Computed properties of Si3NbWMo3 (Cmm2)

This crystal was derived from Ta3NbWMo3 (Cmm2; itself made from TaMo by substitution) by replacing Ta by Si.

PBE: plane-wave DFT (VASP), gave the structure
MACE-MPA-0: machine-learned potential, relaxed for itself

Computing times, on virtual CPUs of a shared server
Method | k-points | One run
PBE (VASP) | 15×15×2 | 2.5 min on 4 CPUs
MACE-MPA-0 | n/a | under 1 s on 1 CPU
One run is the wall time to compute the 8-atom cell from scratch, at fixed geometry with those k-points, plus any analysis of its bands, orbitals and charges, which differs between methods.

A machine-learned potential finds that this structure, once disturbed, distorts and gains at least 97 meV per atom. The density of states is a broadened average over interpolated bands, and can be 20% or more from the value at the Fermi level itself.

Property | Method and value
Formation energy (eV/atom) | PBE gives −0.056, MACE-MPA-0 gives −0.060
Volume per atom (Å³) | PBE gives 15.14, MACE-MPA-0 gives 14.80
Density of states at E_F (states/eV per atom) | PBE gives 0.60

It has no band gap in PBE, and the states at the Fermi level are mainly Mo d.

At 0 K, MACE-MPA-0 finds it unstable, with imaginary vibration at the zone centre (down to 159i cm⁻¹).

The crystal is orthorhombic (Cmm2). Its primitive cell in extended XYZ format, in Å:
8
Lattice="0.9394 -2.6583 0 -2.8192 -0.0333 0 0 0 -16.0921" pbc="T T T"
Nb -0.94 -1.346 -14.092
Mo 0 0 -0.261
Mo 0 0 -7.951
Mo 0 0 -4.111
Si -0.94 -1.346 -9.881
Si -0.94 -1.346 -6.031
Si -0.94 -1.346 -2.175
W 0 0 -11.821